Relaxed structures: Zn2STe

Biaxial strain was applied to Zn2STe in the (0001) plane. Positive strain is tensile. Indices refer to the conventional cell of the ordered crystal (R3m). On the cubic axes of the simpler crystal in which S and Te aren't told apart, (0001) is of the type {111}. The atoms and the rest of the lattice relaxed, so that the only stress is the imposed one.

Zn2STe (R3m), -1.6% biaxial strain in the (0001) plane, relaxed in PBEsol (VASP):
{"group": "R3m", "cell": {"a": 3.982, "c": 20.059}, "sites": [["S", "3a", 0, 0, 0.6249], ["Te", "3a", 0, 0, 0.1273], ["Zn", "3a", 0, 0, 0.258], ["Zn", "3a", 0, 0, 0.7397]]}

Zn2STe (R3m), -0.8% biaxial strain in the (0001) plane, relaxed in PBEsol (VASP):
{"group": "R3m", "cell": {"a": 4.014, "c": 19.958}, "sites": [["S", "3a", 0, 0, 0.6246], ["Te", "3a", 0, 0, 0.1269], ["Zn", "3a", 0, 0, 0.2583], ["Zn", "3a", 0, 0, 0.7402]]}

Zn2STe (R3m), +0.8% biaxial strain in the (0001) plane, relaxed in PBEsol (VASP):
{"group": "R3m", "cell": {"a": 4.079, "c": 19.763}, "sites": [["S", "3a", 0, 0, 0.6241], ["Te", "3a", 0, 0, 0.126], ["Zn", "3a", 0, 0, 0.2588], ["Zn", "3a", 0, 0, 0.7411]]}

Zn2STe (R3m), +1.6% biaxial strain in the (0001) plane, relaxed in PBEsol (VASP):
{"group": "R3m", "cell": {"a": 4.111, "c": 19.668}, "sites": [["S", "3a", 0, 0, 0.6239], ["Te", "3a", 0, 0, 0.1256], ["Zn", "3a", 0, 0, 0.259], ["Zn", "3a", 0, 0, 0.7415]]}

Zn2STe (R3m), +1.6% biaxial strain in the (0001) plane, other dimensions held, relaxed in PBEsol (VASP):
{"group": "R3m", "cell": {"a": 4.111, "c": 19.859}, "sites": [["S", "3a", 0, 0, 0.6243], ["Te", "3a", 0, 0, 0.1258], ["Zn", "3a", 0, 0, 0.2586], ["Zn", "3a", 0, 0, 0.7413]]}
